Relaxed structures: ZrSSe

Hydrostatic pressure was applied to ZrSSe. The atoms and the lattice relaxed at each pressure.

ZrSSe (P3m1), relaxed in r2SCAN+rVV10 (VASP):
{"group": "P3m1", "cell": {"a": 3.733, "c": 6.033}, "sites": [["S", "1a", 0, 0, 0.7695], ["Se", "1c", "2/3", "1/3", 0.2683], ["Zr", "1b", "1/3", "2/3", 0.9997]]}

ZrSSe (P3m1), at 1.5 GPa, relaxed in r2SCAN+D3(BJ) (VASP):
{"group": "P3m1", "cell": {"a": 3.701, "c": 5.85}, "sites": [["S", "1a", 0, 0, 0.7614], ["Se", "1c", "2/3", "1/3", 0.2765], ["Zr", "1b", "1/3", "2/3", 0.9996]]}

ZrSSe (P3m1), at 1.5 GPa, relaxed in rev-vdW-DF2 (Quantum ESPRESSO):
{"group": "P3m1", "cell": {"a": 3.687, "c": 5.843}, "sites": [["S", "1a", 0, 0, 0.7576], ["Se", "1c", "2/3", "1/3", 0.28], ["Zr", "1b", "1/3", "2/3", 0]]}

ZrSSe (P3m1), at 1.5 GPa, relaxed in LDA (GPAW):
{"group": "P3m1", "cell": {"a": 3.615, "c": 5.687}, "sites": [["S", "1a", 0, 0, 0.7521], ["Se", "1c", "2/3", "1/3", 0.2863], ["Zr", "1b", "1/3", "2/3", 0.9991]]}

ZrSSe (P3m1), at 1.5 GPa, relaxed in r2SCAN+rVV10 (VASP):
{"group": "P3m1", "cell": {"a": 3.707, "c": 5.867}, "sites": [["S", "1a", 0, 0, 0.7618], ["Se", "1c", "2/3", "1/3", 0.2761], ["Zr", "1b", "1/3", "2/3", 0.9995]]}

ZrSSe (P3m1), at 3 GPa, relaxed in r2SCAN+D3(BJ) (VASP):
{"group": "P3m1", "cell": {"a": 3.677, "c": 5.747}, "sites": [["S", "1a", 0, 0, 0.7562], ["Se", "1c", "2/3", "1/3", 0.2818], ["Zr", "1b", "1/3", "2/3", 0.9995]]}

ZrSSe (P3m1), at 3 GPa, relaxed in rev-vdW-DF2 (Quantum ESPRESSO):
{"group": "P3m1", "cell": {"a": 3.661, "c": 5.742}, "sites": [["S", "1a", 0, 0, 0.7521], ["Se", "1c", "2/3", "1/3", 0.2854], ["Zr", "1b", "1/3", "2/3", 0]]}

ZrSSe (P3m1), at 3 GPa, relaxed in LDA (GPAW):
{"group": "P3m1", "cell": {"a": 3.589, "c": 5.604}, "sites": [["S", "1a", 0, 0, 0.7468], ["Se", "1c", "2/3", "1/3", 0.2914], ["Zr", "1b", "1/3", "2/3", 0.9993]]}

ZrSSe (P3m1), at 4.5 GPa, relaxed in r2SCAN+D3(BJ) (VASP):
{"group": "P3m1", "cell": {"a": 3.655, "c": 5.671}, "sites": [["S", "1a", 0, 0, 0.7521], ["Se", "1c", "2/3", "1/3", 0.2859], ["Zr", "1b", "1/3", "2/3", 0.9996]]}

ZrSSe (P3m1), at 4.5 GPa, relaxed in rev-vdW-DF2 (Quantum ESPRESSO):
{"group": "P3m1", "cell": {"a": 3.637, "c": 5.667}, "sites": [["S", "1a", 0, 0, 0.7478], ["Se", "1c", "2/3", "1/3", 0.2896], ["Zr", "1b", "1/3", "2/3", 0.0001]]}

ZrSSe (P3m1), at 4.5 GPa, relaxed in LDA (GPAW):
{"group": "P3m1", "cell": {"a": 3.563, "c": 5.549}, "sites": [["S", "1a", 0, 0, 0.7427], ["Se", "1c", "2/3", "1/3", 0.2954], ["Zr", "1b", "1/3", "2/3", 0.9994]]}
